Relaxed structures: La2Rh3AuSb4

In La2Rh3AuSb4, one La atom in 6 was replaced by Ca or Zr. All runs used one cell of 30 atoms, in which the atoms and the lattice relaxed.

La2Rh3AuSb4 (C222), relaxed in r2SCAN:
{"group": "C222", "cell": {"a": 6.545, "b": 6.571, "c": 10.426}, "sites": [["Au", "2b", 0, 0.5, 0], ["La", "4k", 0.25, 0.25, 0.7512], ["Rh", "2a", 0, 0, 0], ["Rh", "4k", 0.25, 0.25, 0.3846], ["Sb", "2c", 0, 0.5, 0.5], ["Sb", "2d", 0, 0, 0.5], ["Sb", "4k", 0.25, 0.25, 0.1371]]}

La2Rh3AuSb4 (C222), relaxed in PBEsol:
{"group": "C222", "cell": {"a": 6.484, "b": 6.501, "c": 10.358}, "sites": [["Au", "2b", 0, 0.5, 0], ["La", "4k", 0.25, 0.25, 0.7509], ["Rh", "2a", 0, 0, 0], ["Rh", "4k", 0.25, 0.25, 0.3832], ["Sb", "2c", 0, 0.5, 0.5], ["Sb", "2d", 0, 0, 0.5], ["Sb", "4k", 0.25, 0.25, 0.1368]]}

La2Rh3AuSb4 (C222), relaxed in HSE06:
{"group": "C222", "cell": {"a": 6.507, "b": 6.542, "c": 10.367}, "sites": [["Au", "2b", 0, 0.5, 0], ["La", "4k", 0.25, 0.25, 0.7498], ["Rh", "2a", 0, 0, 0], ["Rh", "4k", 0.25, 0.25, 0.3867], ["Sb", "2c", 0, 0.5, 0.5], ["Sb", "2d", 0, 0, 0.5], ["Sb", "4k", 0.25, 0.25, 0.1376]]}

Ca substituting for La in La2Rh3AuSb4 (C222), 1 in 6, relaxed in r2SCAN:
30
Lattice="4.6214 -4.6261 0 4.6365 9.2673 0 0 0 10.4417" pbc="T T T"
Rh 4.626 0.005 0.001
Au 2.316 2.318 0.014
Au 6.941 2.355 0.004
Au 6.948 6.922 0.004
Sb 2.298 -0.012 1.425
Sb 2.334 4.648 1.425
Sb 6.945 4.639 1.463
Ca 4.634 6.952 2.549
La 4.623 -2.311 2.606
La 4.63 2.321 2.606
Rh 2.318 0.012 4.009
Rh 2.314 4.624 4.009
Rh 6.945 4.639 4.03
Sb 4.626 0.005 5.229
Sb 2.316 2.318 5.23
Sb 6.95 2.317 5.207
Sb 4.627 4.645 5.217
Sb 6.939 6.96 5.207
Sb 4.641 9.259 5.217
Rh 4.619 -2.313 6.43
Rh 4.634 2.323 6.43
Rh 4.634 6.952 6.446
La 2.305 -0.003 7.848
La 2.327 4.639 7.848
La 6.945 4.639 7.827
Sb 4.628 -2.296 9.008
Sb 4.625 2.306 9.008
Sb 4.634 6.952 9.023
Rh 4.592 -4.592 10.431
Rh 4.661 4.602 10.431

Ca substituting for La in La2Rh3AuSb4 (C222), 1 in 6, relaxed in PBEsol:
30
Lattice="4.5767 -4.5778 0 4.5867 9.1656 0 0 0 10.3961" pbc="T T T"
Rh 4.58 0.003 0.005
Au 2.292 2.292 0.013
Sb 2.283 -0.009 1.424
Sb 2.301 4.593 1.424
Sb 6.873 4.586 1.44
Ca 4.585 6.875 2.525
La 4.577 -2.29 2.601
La 4.583 2.297 2.601
Rh 2.292 0.009 3.977
Rh 2.291 4.575 3.977
Rh 6.873 4.586 3.987
Sb 4.58 0.003 5.203
Sb 2.292 2.292 5.207
Sb 6.882 2.293 5.189
Sb 4.582 4.595 5.197
Sb 6.865 6.879 5.189
Sb 4.588 9.155 5.197
Rh 4.573 -2.29 6.415
Rh 4.587 2.297 6.415
Rh 4.585 6.875 6.448
La 2.278 -0.006 7.809
La 2.306 4.591 7.809
La 6.873 4.586 7.8
Sb 4.589 -2.266 8.961
Sb 4.571 2.273 8.961
Sb 4.585 6.875 9.001
Rh 4.57 -4.532 10.387
Au 2.306 -2.307 10.395
Au 6.854 2.314 10.395
Rh 4.591 4.539 10.387

Ca substituting for La in La2Rh3AuSb4 (C222), 1 in 6, relaxed in HSE06:
30
Lattice="4.6013 -4.6 0 4.6233 9.2219 0 0 0 10.3834" pbc="T T T"
Rh 4.609 0.007 0
Au 2.308 2.307 0.01
Au 6.917 2.34 0.002
Au 6.923 6.897 0.002
Sb 2.298 -0.005 1.423
Sb 2.318 4.619 1.423
Sb 6.92 4.618 1.452
Ca 4.62 6.918 2.536
La 4.601 -2.299 2.607
La 4.616 2.314 2.607
Rh 2.312 0.014 4.009
Rh 6.906 0 4.009
Rh 6.92 4.618 4.023
Sb 2.295 -2.295 5.182
Sb 4.609 0.007 5.202
Sb 2.308 2.307 5.205
Sb 6.922 2.31 5.182
Sb 4.611 4.622 5.186
Sb 4.628 9.215 5.186
Rh 4.601 -2.299 6.378
Rh 4.616 2.314 6.378
Rh 4.62 6.918 6.387
La 2.296 -0.001 7.788
La 2.32 4.616 7.788
La 6.92 4.618 7.766
Sb 4.61 -2.283 8.957
Sb 4.607 2.297 8.957
Sb 4.62 6.918 8.967
Rh 4.578 -4.572 10.378
Rh 4.639 4.587 10.378

Zr substituting for La in La2Rh3AuSb4 (C222), 1 in 6, relaxed in r2SCAN:
30
Lattice="4.6194 -4.6027 0 4.6251 9.2111 0 0 0 10.5306" pbc="T T T"
Rh 4.621 0.002 0.003
Au 2.312 2.303 0.035
Rh 4.61 4.914 0.232
Rh 4.639 8.903 0.232
Sb 2.351 0.002 1.487
Sb 6.891 0.002 1.487
Sb 6.934 4.607 1.503
Zr 4.624 6.909 1.971
La 4.608 -2.33 2.648
La 4.634 2.334 2.648
Rh 2.325 -0.015 4.052
Rh 6.917 0.018 4.052
Rh 6.934 4.607 4.054
Sb 4.614 4.625 5.233
Sb 4.634 9.192 5.233
Sb 4.621 0.002 5.294
Sb 2.312 2.303 5.271
Sb 6.94 2.315 5.263
Sb 6.928 6.9 5.263
Rh 4.621 -2.322 6.507
Rh 4.621 2.325 6.507
Rh 4.624 6.909 6.49
La 2.332 -0.003 7.917
La 6.911 0.006 7.917
La 6.934 4.607 7.896
Sb 4.624 6.909 9.019
Sb 4.628 -2.331 9.1
Sb 4.615 2.335 9.1
Au 2.321 -2.3 10.508
Au 6.921 2.304 10.508

Zr substituting for La in La2Rh3AuSb4 (C222), 1 in 6, relaxed in PBEsol:
30
Lattice="4.5722 -4.5461 0 4.5757 9.0956 0 0 0 10.4411" pbc="T T T"
Rh 4.573 0.001 0.001
Au 2.287 2.274 0.022
Rh 4.579 4.788 0.166
Rh 4.571 8.856 0.166
Sb 2.306 -0.004 1.461
Sb 6.841 0.006 1.461
Sb 6.861 4.549 1.474
Zr 4.575 6.822 2.081
La 4.565 -2.286 2.619
La 4.582 2.288 2.619
Rh 2.293 -0.018 3.996
Rh 6.854 0.02 3.996
Rh 6.861 4.549 3.99
Sb 4.573 0.001 5.244
Sb 2.287 2.274 5.231
Sb 6.86 2.285 5.221
Sb 4.57 4.561 5.184
Sb 6.862 6.813 5.221
Sb 4.581 9.083 5.184
Rh 4.575 6.822 6.433
Rh 4.576 -2.292 6.481
Rh 4.571 2.294 6.481
La 6.861 4.549 7.827
La 2.317 0.001 7.853
La 6.83 0.002 7.853
Sb 4.575 6.822 8.937
Sb 4.564 -2.341 9.051
Sb 4.582 2.344 9.051
Au 6.89 2.273 10.433
Au 6.832 6.825 10.433

Zr substituting for La in La2Rh3AuSb4 (C222), 1 in 6, relaxed in HSE06:
30
Lattice="4.5885 -4.576 0 4.5943 9.1579 0 0 0 10.4714" pbc="T T T"
Rh 4.59 0.002 0.011
Au 2.296 2.29 0.03
Rh 4.588 4.872 0.213
Rh 4.598 8.866 0.213
Sb 2.327 -0.004 1.481
Sb 6.854 0.008 1.481
Sb 6.888 4.581 1.504
Zr 4.593 6.869 2.006
La 4.581 -2.311 2.641
La 4.6 2.315 2.641
Rh 2.303 -0.016 4.042
Rh 6.878 0.02 4.042
Rh 6.888 4.581 4.046
Sb 2.296 2.29 5.235
Sb 6.895 2.3 5.232
Sb 4.585 4.597 5.208
Sb 6.88 6.861 5.232
Sb 4.601 9.14 5.208
Sb 4.59 0.002 5.257
Rh 4.593 6.869 6.441
Rh 4.591 -2.302 6.452
Rh 4.59 2.306 6.452
La 6.888 4.581 7.843
La 2.31 0 7.862
La 6.871 0.004 7.862
Sb 4.591 -2.311 9.043
Sb 4.59 2.314 9.043
Sb 4.593 6.869 8.969
Au 6.883 2.298 10.455
Au 6.892 6.863 10.455
